Relaxed structures: Pt2Ni2GeSi3

Biaxial strain was applied to Pt2Ni2GeSi3 in the (001) plane. Positive strain is tensile. Indices refer to the conventional cell of the ordered crystal (Pm). The atoms and the rest of the lattice relaxed, so that the only stress is the imposed one.

Pt2Ni2GeSi3 (Pm), -1.6% biaxial strain in the (001) plane, relaxed in PBEsol:
{"group": "Pm", "cell": {"a": 5.298, "b": 3.419, "c": 5.95, "beta": 90.49}, "sites": [["Ge", "1a", 0.6723, 0, 0.9408], ["Ni", "1a", 0.01, 0, 0.2034], ["Ni", "1a", 0.5036, 0, 0.305], ["Pt", "1b", 0.0081, 0.5, 0.8127], ["Pt", "1b", 0.4998, 0.5, 0.6685], ["Si", "1a", 0.1782, 0, 0.5607], ["Si", "1b", 0.3074, 0.5, 0.1116], ["Si", "1b", 0.8207, 0.5, 0.3973]]}

Pt2Ni2GeSi3 (Pm), -0.8% biaxial strain in the (001) plane, relaxed in PBEsol:
{"group": "Pm", "cell": {"a": 5.341, "b": 3.446, "c": 5.899, "beta": 90.42}, "sites": [["Ge", "1a", 0.673, 0, 0.9391], ["Ni", "1a", 0.0098, 0, 0.2029], ["Ni", "1a", 0.5026, 0, 0.3051], ["Pt", "1b", 0.0078, 0.5, 0.8133], ["Pt", "1b", 0.4992, 0.5, 0.6684], ["Si", "1a", 0.1783, 0, 0.5624], ["Si", "1b", 0.3083, 0.5, 0.1122], ["Si", "1b", 0.821, 0.5, 0.3967]]}

Pt2Ni2GeSi3 (Pm), +0.8% biaxial strain in the (001) plane, relaxed in PBEsol:
{"group": "Pm", "cell": {"a": 5.427, "b": 3.502, "c": 5.801, "beta": 90.26}, "sites": [["Ge", "1a", 0.6745, 0, 0.9355], ["Ni", "1a", 0.0091, 0, 0.2025], ["Ni", "1a", 0.5, 0, 0.3048], ["Pt", "1b", 0.0076, 0.5, 0.8147], ["Pt", "1b", 0.4982, 0.5, 0.6678], ["Si", "1a", 0.1785, 0, 0.5659], ["Si", "1b", 0.3102, 0.5, 0.1132], ["Si", "1b", 0.8218, 0.5, 0.3956]]}

Pt2Ni2GeSi3 (Pm), +1.6% biaxial strain in the (001) plane, relaxed in PBEsol:
{"group": "Pm", "cell": {"a": 5.47, "b": 3.53, "c": 5.754, "beta": 90.19}, "sites": [["Ge", "1a", 0.6753, 0, 0.9336], ["Ni", "1a", 0.0085, 0, 0.2025], ["Ni", "1a", 0.4984, 0, 0.3045], ["Pt", "1b", 0.0077, 0.5, 0.8156], ["Pt", "1b", 0.4979, 0.5, 0.6674], ["Si", "1a", 0.1786, 0, 0.5677], ["Si", "1b", 0.3112, 0.5, 0.1136], ["Si", "1b", 0.8223, 0.5, 0.3951]]}

Pt2Ni2GeSi3 (Pm), +1.6% biaxial strain in the (001) plane, other dimensions held, relaxed in PBEsol:
{"group": "Pm", "cell": {"a": 5.47, "b": 3.53, "c": 5.848, "beta": 90.35}, "sites": [["Ge", "1a", 0.6759, 0, 0.9348], ["Ni", "1a", 0.0077, 0, 0.2045], ["Ni", "1a", 0.4979, 0, 0.3032], ["Pt", "1b", 0.0093, 0.5, 0.8137], ["Pt", "1b", 0.4996, 0.5, 0.6675], ["Si", "1a", 0.1805, 0, 0.5667], ["Si", "1b", 0.3083, 0.5, 0.113], ["Si", "1b", 0.8209, 0.5, 0.3965]]}
